Crystal record: Ir4Co3Ni3 (Pmmn)

Ir4Co3Ni3 was built from Rh2Ni3 (I4/mmm) by replacing Rh by Ir, then making a 2 + 2 superlattice of Ni and Co (100) planes ({110} on the underlying cubic axes).

How was it computed?
VASP relaxed the cell in PBEsol, with PBE PAW potentials (Co, Ni, Ir), a 450 eV cutoff, Gaussian smearing of 0.1 eV. A copy was also relaxed with the machine-learned potential PET-OMat-S.

Computing times, on virtual CPUs of a shared Intel Xeon server
Method | k-points | One run
PBEsol (VASP) | 12×6×2 | 6.3 min on 16 CPUs
r2SCAN (VASP) | 12×6×2 | 23 min on 16 CPUs
MGGAC (VASP) | 12×6×2 | 19 min on 16 CPUs
PET-OMat-S | n/a | under 1 s on 1 CPU
One run is the wall time to compute the 20-atom cell from scratch, at fixed geometry with those k-points, plus any analysis of its bands, orbitals and charges, which differs between methods.

Bulk Ir4Co3Ni3 (2 + 2 superlattice) was computed with parallel spins. At its relaxed geometry under PBEsol, one antiparallel start ends about 45 meV per magnetic atom higher, and no other order was tried.

What does the calculation predict?
Method | Formation energy (eV/atom) | Spin moment per atom (μB) | Volume per atom (Å³) | Bulk modulus (GPa)
PBEsol | 0.052 | 0.50 | 11.95 | n/a
PET-OMat-S | 0.051 | n/a | 12.38 | 212

It has no band gap in PBEsol, and the states at the Fermi level are mainly Co d, Ir d and Ni d. In Quantum ESPRESSO, PBEsol gives a spin moment per atom of 0.55 μB. MGGAC in the program VASP disagrees on the spin moment per atom, giving 1.09 μB. r2SCAN in the program VASP disagrees on the spin moment per atom, giving 0.90 μB.

What is known of its stability?
At 0 K, PET-OMat-S finds no imaginary vibration at the zone centre. In PBEsol it is unstable against its elements.

Where are the atoms?
The crystal is orthorhombic (Pmmn). Its primitive cell in POSCAR format:
Ir4Co3Ni3
1.0
0 2.6141 0
0 0 5.2221
17.5014 0 0
Co Ni Ir
6 6 8
Direct
0 0.0008 0
0.5 0.2492 0.5
0 0.004 0.7976
0.5 0.246 0.2976
0 0.004 0.2024
0.5 0.246 0.7024
0 0.5021 0
0.5 0.7479 0.5
0 0.4983 0.7963
0.5 0.7517 0.2963
0 0.4983 0.2037
0.5 0.7517 0.7037
0 0.9992 0.602
0 0.4981 0.6022
0.5 0.2508 0.102
0.5 0.7519 0.1022
0 0.9992 0.398
0 0.4981 0.3978
0.5 0.2508 0.898
0.5 0.7519 0.8978